Relaxed structures: TaNb3As2P2

In TaNb3As2P2, every P atom was replaced by N, Sb or Bi. Each began in the structure of TaNb3As2P2, and the atoms and the lattice relaxed within its symmetry.

TaNb3As2P2 (Pmm2), relaxed in r2SCAN (VASP):
{"group": "Pmm2", "cell": {"a": 3.39, "b": 3.391, "c": 11.63}, "sites": [["As", "1a", 0, 0, 0.0867], ["As", "1b", 0, 0.5, 0.8292], ["Nb", "1a", 0, 0, 0.4995], ["Nb", "1c", 0.5, 0, 0.7412], ["Nb", "1d", 0.5, 0.5, 0.0004], ["P", "1c", 0.5, 0, 0.3359], ["P", "1d", 0.5, 0.5, 0.5793], ["Ta", "1b", 0, 0.5, 0.2583]]}

TaNb3As2P2 (Pmm2), relaxed in LDA (SIESTA):
{"group": "Pmm2", "cell": {"a": 3.36, "b": 3.361, "c": 11.44}, "sites": [["As", "1a", 0, 0, 0.0873], ["As", "1b", 0, 0.5, 0.8287], ["Nb", "1a", 0, 0, 0.4996], ["Nb", "1c", 0.5, 0, 0.7407], ["Nb", "1d", 0.5, 0.5, 0.0007], ["P", "1c", 0.5, 0, 0.3357], ["P", "1d", 0.5, 0.5, 0.5783], ["Ta", "1b", 0, 0.5, 0.2595]]}

TaNb3As2N2 (Pmm2), relaxed in r2SCAN (VASP):
{"group": "Pmm2", "cell": {"a": 3.124, "b": 3.161, "c": 11.473}, "sites": [["As", "1a", 0, 0, 0.8968], ["As", "1c", 0.5, 0, 0.1791], ["N", "1b", 0, 0.5, 0.6534], ["N", "1d", 0.5, 0.5, 0.4322], ["Nb", "1a", 0, 0, 0.5029], ["Nb", "1b", 0, 0.5, 0.286], ["Nb", "1d", 0.5, 0.5, 0.0012], ["Ta", "1c", 0.5, 0, 0.7179]]}

TaNb3As2N2 (Pmm2), relaxed in LDA (SIESTA):
{"group": "Pmm2", "cell": {"a": 3.085, "b": 3.115, "c": 11.393}, "sites": [["As", "1a", 0, 0, 0.8948], ["As", "1c", 0.5, 0, 0.1792], ["N", "1b", 0, 0.5, 0.6532], ["N", "1d", 0.5, 0.5, 0.4332], ["Nb", "1a", 0, 0, 0.5033], ["Nb", "1b", 0, 0.5, 0.2881], ["Nb", "1d", 0.5, 0.5, 0.0014], ["Ta", "1c", 0.5, 0, 0.7163]]}

TaNb3As2Sb2 (Pmm2), relaxed in r2SCAN (VASP):
{"group": "Pmm2", "cell": {"a": 3.569, "b": 3.577, "c": 12.184}, "sites": [["As", "1a", 0, 0, 0.075], ["As", "1b", 0, 0.5, 0.8398], ["Nb", "1a", 0, 0, 0.5003], ["Nb", "1c", 0.5, 0, 0.7682], ["Nb", "1d", 0.5, 0.5, 0.9996], ["Sb", "1c", 0.5, 0, 0.3258], ["Sb", "1d", 0.5, 0.5, 0.5913], ["Ta", "1b", 0, 0.5, 0.2306]]}

TaNb3As2Sb2 (Pmm2), relaxed in LDA (SIESTA):
{"group": "Pmm2", "cell": {"a": 3.537, "b": 3.542, "c": 12.004}, "sites": [["As", "1a", 0, 0, 0.0746], ["As", "1b", 0, 0.5, 0.8394], ["Nb", "1a", 0, 0, 0.5002], ["Nb", "1c", 0.5, 0, 0.7684], ["Nb", "1d", 0.5, 0.5, 0.0002], ["Sb", "1c", 0.5, 0, 0.3253], ["Sb", "1d", 0.5, 0.5, 0.5911], ["Ta", "1b", 0, 0.5, 0.2313]]}

TaNb3As2Bi2 (Pmm2), relaxed in r2SCAN (VASP):
{"group": "Pmm2", "cell": {"a": 3.605, "b": 3.617, "c": 12.455}, "sites": [["As", "1a", 0, 0, 0.0722], ["As", "1b", 0, 0.5, 0.8432], ["Bi", "1c", 0.5, 0, 0.3234], ["Bi", "1d", 0.5, 0.5, 0.5955], ["Nb", "1a", 0, 0, 0.5], ["Nb", "1c", 0.5, 0, 0.7751], ["Nb", "1d", 0.5, 0.5, 0.9992], ["Ta", "1b", 0, 0.5, 0.222]]}

TaNb3As2Bi2 (Pmm2), relaxed in LDA (SIESTA):
{"group": "Pmm2", "cell": {"a": 3.572, "b": 3.58, "c": 12.284}, "sites": [["As", "1a", 0, 0, 0.0717], ["As", "1b", 0, 0.5, 0.8429], ["Bi", "1c", 0.5, 0, 0.3229], ["Bi", "1d", 0.5, 0.5, 0.5956], ["Nb", "1a", 0, 0, 0.4996], ["Nb", "1c", 0.5, 0, 0.7756], ["Nb", "1d", 0.5, 0.5, 0.9998], ["Ta", "1b", 0, 0.5, 0.2224]]}
